Relaxed structures: Cd8SSeTe6

Biaxial strain was applied to Cd8SSeTe6 in the (100) plane. Positive strain is tensile. Indices refer to the conventional cell of the ordered crystal (Pmm2). The atoms and the rest of the lattice relaxed, so that the only stress is the imposed one.

Cd8SSeTe6 (Pmm2), -1% biaxial strain in the (100) plane, relaxed in PBE (GPAW):
{"group": "Pmm2", "cell": {"a": 4.611, "b": 18.121, "c": 6.372}, "sites": [["Cd", "1a", 0, 0, 0.958], ["Cd", "1b", 0, 0.5, 0.9759], ["Cd", "2g", 0, 0.2484, 0.0082], ["Cd", "2h", 0.5, 0.1137, 0.5099], ["Cd", "2h", 0.5, 0.3791, 0.5094], ["S", "1c", 0.5, 0, 0.7529], ["Se", "1d", 0.5, 0.5, 0.7526], ["Te", "2g", 0, 0.1182, 0.2506], ["Te", "2g", 0, 0.3778, 0.2522], ["Te", "2h", 0.5, 0.2468, 0.75]]}

Cd8SSeTe6 (Pmm2), -0.5% biaxial strain in the (100) plane, relaxed in PBE (GPAW):
{"group": "Pmm2", "cell": {"a": 4.59, "b": 18.213, "c": 6.404}, "sites": [["Cd", "1a", 0, 0, 0.9593], ["Cd", "1b", 0, 0.5, 0.9771], ["Cd", "2g", 0, 0.2484, 0.009], ["Cd", "2h", 0.5, 0.1137, 0.5108], ["Cd", "2h", 0.5, 0.3791, 0.5102], ["S", "1c", 0.5, 0, 0.7519], ["Se", "1d", 0.5, 0.5, 0.7516], ["Te", "2g", 0, 0.1183, 0.2497], ["Te", "2g", 0, 0.3777, 0.2512], ["Te", "2h", 0.5, 0.2468, 0.7491]]}

Cd8SSeTe6 (Pmm2), +0.5% biaxial strain in the (100) plane, relaxed in PBE (GPAW):
{"group": "Pmm2", "cell": {"a": 4.55, "b": 18.396, "c": 6.468}, "sites": [["Cd", "1a", 0, 0, 0.9618], ["Cd", "1b", 0, 0.5, 0.9793], ["Cd", "2g", 0, 0.2484, 0.0105], ["Cd", "2h", 0.5, 0.1137, 0.5125], ["Cd", "2h", 0.5, 0.3791, 0.5118], ["S", "1c", 0.5, 0, 0.7502], ["Se", "1d", 0.5, 0.5, 0.7497], ["Te", "2g", 0, 0.1185, 0.248], ["Te", "2g", 0, 0.3776, 0.2494], ["Te", "2h", 0.5, 0.2468, 0.7474]]}

Cd8SSeTe6 (Pmm2), +1% biaxial strain in the (100) plane, relaxed in PBE (GPAW):
{"group": "Pmm2", "cell": {"a": 4.531, "b": 18.487, "c": 6.5}, "sites": [["Cd", "1a", 0, 0, 0.963], ["Cd", "1b", 0, 0.5, 0.9804], ["Cd", "2g", 0, 0.2484, 0.0111], ["Cd", "2h", 0.5, 0.1137, 0.5132], ["Cd", "2h", 0.5, 0.3791, 0.5125], ["S", "1c", 0.5, 0, 0.7493], ["Se", "1d", 0.5, 0.5, 0.7489], ["Te", "2g", 0, 0.1185, 0.2472], ["Te", "2g", 0, 0.3775, 0.2485], ["Te", "2h", 0.5, 0.2468, 0.7466]]}

Cd8SSeTe6 (Pmm2), +1% biaxial strain in the (100) plane, other dimensions held, relaxed in PBE (GPAW):
{"group": "Pmm2", "cell": {"a": 4.57, "b": 18.487, "c": 6.5}, "sites": [["Cd", "1a", 0, 0, 0.9627], ["Cd", "1b", 0, 0.5, 0.9798], ["Cd", "2g", 0, 0.2484, 0.0101], ["Cd", "2h", 0.5, 0.1137, 0.5125], ["Cd", "2h", 0.5, 0.3792, 0.5116], ["S", "1c", 0.5, 0, 0.7499], ["Se", "1d", 0.5, 0.5, 0.7496], ["Te", "2g", 0, 0.1186, 0.2481], ["Te", "2g", 0, 0.3775, 0.2493], ["Te", "2h", 0.5, 0.2469, 0.7474]]}
